Relaxed structures: Y2ScAlN4

The amount of O in Y2ScAlN4 was varied, by putting it in place of one N atom in cells of 32 and 8 atoms. In each cell the atoms and the lattice relaxed.

O substituting for N in Y2ScAlN4 (I-4), 6.25% O, spin-polarized, relaxed in r2SCAN (our DFT code):
32
Lattice="4.9828 -4.982 0.0051 4.9778 4.977 0.018 0.02 4.9921 9.6941" pbc="T T T"
Y 2.487 -2.475 0.021
Sc 0.002 0.001 0.007
Sc 4.987 0.016 0.024
N 3.985 -1.313 1.261
N 1.065 1.346 1.253
N 6.014 1.302 1.283
N 3.929 3.639 1.276
Al 5.003 -2.485 2.433
Y 2.51 0.01 2.415
Y 7.473 -0.01 2.449
Al 4.979 2.483 2.436
N 6.157 -1.458 3.608
N 3.818 1.446 3.582
N 8.795 1.451 3.578
N 6.159 3.527 3.569
Y 4.98 4.978 4.848
Y 4.985 0.005 4.87
Sc 2.506 2.482 4.864
Sc 7.474 2.487 4.86
N 6.428 1.188 6.17
N 3.55 3.807 6.157
N 8.499 3.803 6.166
N 6.424 6.131 6.153
Al 7.52 5.027 7.235
Y 4.962 2.48 7.295
Al 2.5 4.987 7.292
Y 4.995 7.477 7.286
N 3.64 1.028 8.43
N 1.332 3.949 8.43
O 6.344 3.981 8.374
N 3.686 6.02 8.452
Y 7.503 2.513 9.685

O substituting for N in Y2ScAlN4 (I-4), 6.25% O, spin-polarized, relaxed in PBEsol (VASP):
32
Lattice="4.9503 -4.9492 0.0058 4.9455 4.9444 0.0187 0.0213 4.9592 9.6871" pbc="T T T"
Y 2.471 -2.459 0.021
Sc 0.002 0.003 0.007
Sc 4.956 0.016 0.023
N 1.067 1.332 1.25
N 3.95 -1.299 1.257
N 5.984 1.29 1.281
N 3.895 3.619 1.273
Al 4.97 -2.469 2.432
Y 2.496 0.011 2.414
Y 7.426 -0.009 2.448
Al 4.948 2.467 2.436
N 6.122 -1.44 3.607
N 3.79 1.428 3.588
N 8.734 1.434 3.582
N 6.124 3.514 3.57
Y 4.948 4.944 4.844
Y 4.954 0.003 4.867
Sc 2.487 2.467 4.86
Sc 7.424 2.471 4.857
N 3.535 3.776 6.149
N 6.374 6.095 6.145
N 6.376 1.183 6.162
N 8.453 3.773 6.158
Al 7.473 4.995 7.231
Y 4.936 2.47 7.293
Al 2.483 4.952 7.286
Y 4.963 7.428 7.282
N 3.623 1.032 8.427
N 1.318 3.913 8.428
O 6.299 3.944 8.375
N 3.667 5.987 8.448
Y 7.457 2.496 9.679

O substituting for N in Y2ScAlN4 (I-4), 25% O, spin-polarized, relaxed in r2SCAN (our DFT code):
8
Lattice="-5.0217 0.0501 -0.0381 -0.0503 5.0207 0.0509 2.4975 -2.5856 -4.7529" pbc="T T T"
Y -0.075 0.038 -4.744
Sc -2.495 2.446 -4.678
N -1.485 -1.176 -3.494
N 1.419 1.108 -3.445
Al -2.46 0.067 -2.441
Y -0.119 2.403 -2.389
O -3.738 4.009 -1.383
N -1.386 0.996 -1.133

O substituting for N in Y2ScAlN4 (I-4), 25% O, spin-polarized, relaxed in PBEsol (VASP):
8
Lattice="-4.9531 0.0301 -0.0465 -0.0301 4.9543 0.0336 2.4461 -2.525 -4.7989" pbc="T T T"
Sc -2.502 2.454 -4.785
N -1.461 -1.188 -3.531
N 1.386 1.11 -3.516
Al -2.45 0.054 -2.463
Y -0.068 2.418 -2.382
O -3.667 3.947 -1.358
N -1.357 1.001 -1.198
Y -2.521 2.535 -0.02
